Relaxed structures: Sn5S9Se

In Sn5S9Se, every Sn atom was replaced by Zr or Hf. Each began in the structure of Sn5S9Se, and the atoms and the lattice relaxed within its symmetry.

Zr5S9Se (P3m1), held on the lattice of Sn5S9Se, relaxed in PBE+D3(BJ) (VASP):
{"group": "P3m1", "cell": {"a": 3.685, "c": 29.107}, "sites": [["S", "1b", "1/3", "2/3", 0.0506], ["S", "1b", "1/3", "2/3", 0.2492], ["S", "1b", "1/3", "2/3", 0.4477], ["S", "1b", "1/3", "2/3", 0.852], ["S", "1c", "2/3", "1/3", 0.1502], ["S", "1c", "2/3", "1/3", 0.3487], ["S", "1c", "2/3", "1/3", 0.5473], ["S", "1c", "2/3", "1/3", 0.753], ["S", "1c", "2/3", "1/3", 0.9516], ["Se", "1b", "1/3", "2/3", 0.6525], ["Zr", "1a", 0, 0, 0.0011], ["Zr", "1a", 0, 0, 0.1997], ["Zr", "1a", 0, 0, 0.3982], ["Zr", "1a", 0, 0, 0.5957], ["Zr", "1a", 0, 0, 0.8025]]}
